Computed properties of NiV2Se6 (C2/m)

This crystal was derived from MnNb2Se6 (C2/m) by replacing Mn by Ni, then replacing Nb by V.

Method
Structure relaxed by r2SCAN+rVV10 in our DFT code. Also run on that structure: the hybrid HSE06 (our DFT code) and the hybrid HISS (our DFT code). Relaxed separately: rVV10 (our DFT code).

Computing times, on virtual CPUs of a shared AMD EPYC server
Method | k-points | One run
r2SCAN+rVV10 (our DFT code) | 10×10×10 | 3.3 min on 2 CPUs
r2SCAN+rVV10 (VASP) | 10×10×10 | not given
rVV10 (our DFT code) | 10×10×10 | 1.7 min on 2 CPUs
r2SCAN (our DFT code) | 10×10×10 | 1.7 min on 2 CPUs
HSE06 (our DFT code) | 10×10×10 | 2.2 min on 16 CPUs
HISS (our DFT code) | 10×10×10 | 1.9 min on 16 CPUs
One run is the wall time to compute the 9-atom cell from scratch, at fixed geometry with those k-points, plus any analysis of its bands, orbitals and charges, which differs between methods.

The properties listed below are for a state with no moment on Ni. HSE06 tends to make a metal's bands too wide and its moments too large, so a GGA is often nearer to measurement. HISS tends to make a metal's bands too wide and its moments too large, so a GGA is often nearer to measurement. HISS is a doubly range-separated hybrid on PBE, with exact exchange only at middle range. The density of states is a broadened average over interpolated bands, and can be 20% or more from the value at the Fermi level itself.

Structure
The crystal is monoclinic (C2/m). Its primitive cell in POSCAR format:
NiV2Se6
1.0
0 -3.2242 0
-6.2077 1.6121 -0.1337
-1.3064 1.6121 -8.9506
Ni Se V
1 6 2
Direct
0 0 0
0.9957 0.2225 0.7689
0.0043 0.7775 0.2311
0.791 0.7059 0.8761
0.209 0.2941 0.1239
0.6649 0.7883 0.5415
0.3351 0.2117 0.4585
0.6738 0.0605 0.287
0.3262 0.9395 0.713

Stability
At 0 K, rVV10 finds no imaginary vibration at the zone centre.

Properties
Property | Method and value
Formation energy (eV/atom) | r2SCAN+rVV10 gives −0.611, rVV10 gives −0.474
Volume per atom (Å³) | r2SCAN+rVV10 gives 19.84, rVV10 gives 20.60
Density of states at E_F (states/eV per atom) | r2SCAN+rVV10 gives 0.29, HSE06 gives 0.17, rVV10 gives 0.34, HISS gives 0.15
Highest phonon at Γ (cm⁻¹) | rVV10 gives 310

It has no band gap in r2SCAN+rVV10, and the states at the Fermi level are mainly V d and Se p. It has none in HSE06 or HISS either.